Cubic Mg4Nd6Co12Pd from first principles

The starting structure is that of Ce6Pd13Cd4 (Im-3m), with Ce replaced by Nd, the Pd on one of its sites replaced by Co, and Cd replaced by Mg.

Method
VASP relaxed the atoms and the lattice in PBE, with PBE PAW potentials (Mg, Co, Pd, Nd_3), a 520 eV cutoff, Gaussian smearing of 0.1 eV and 4×4×4 k-points along the computed cell's own vectors. The spins are collinear and spin–orbit coupling is left out, so no moment has an orbital part. An atom's moment is the part within a sphere round it, so the atoms' moments needn't add up to the cell's. In a test, such moments on V to Ni lay typically 0.2 to 0.4 μB from measured ordered moments. In a test, a search of spin orders like the one below ended with antiparallel spins for three in four known antiferromagnets, and with parallel ones for seven in eight ferromagnets.

Computing times, on virtual CPUs of a shared server
Method | k-points | Work | Runs | Total CPU time
PBE (VASP) | 4×4×4 | 1 cell of 23 atoms, relaxed | 5 | 15 h
A total includes any relaxation, mostly from another method's geometry, and further runs for band edges, spin states, other properties or references, whose cells and meshes can differ.

The 4f electrons of Nd are frozen in the core, as in Nd³⁺, so no computed moment includes theirs. By Hund's rules the free ion has 3.27 μB, from spin and orbit together, and a crystal's field can lower that. The PBE formation energy is against the pure elements, each relaxed by the same method, and has no fitted corrections. In a test on known compounds, such values lay typically 0.05 eV per atom from measured enthalpies, and over 0.18 in one case of ten. It doesn't show whether the crystal is stable against other compounds.

Results
Property | Method and value
Net spin moment of the 23-atom cell, without the 4f electrons of Nd | PBE gives 10.26 μB
Formation energy | PBE gives 0.005 eV/atom
Volume | PBE gives 17.78 Å³ per atom

In PBE the state given has parallel spins, and no gap or one of under 0.1 eV. Its spins started with sizes of 2.5 μB on Co. The crystal was first relaxed from a start with parallel spins, and two other patterns of signs were then tried at that geometry. The first state is the one given. The nearest other had antiparallel spins that cancel, and lay 75 meV per atom of Co above it. An order that wasn't tried may lie lower. The relaxation kept the symmetry of the atoms and their starting spins. Any distortions of under 0.02 Å were then averaged out.

Structure
The crystal is cubic, Im-3m (No. 229), with a = 9.352 Å. These and the sites are of the conventional cell, and the computed one has 23 atoms.

Element | Site | Position | Spin moment in PBE, without the 4f electrons of Nd (μB)
Mg | 8c | 1/4, 1/4, 1/4 | −0.03
Co | 24h | 0, 0.3401, 0.3401 | 1.05
Pd | 2a | 0, 0, 0 | −0.04
Nd | 12e | 0, 0, 0.3073 | −0.16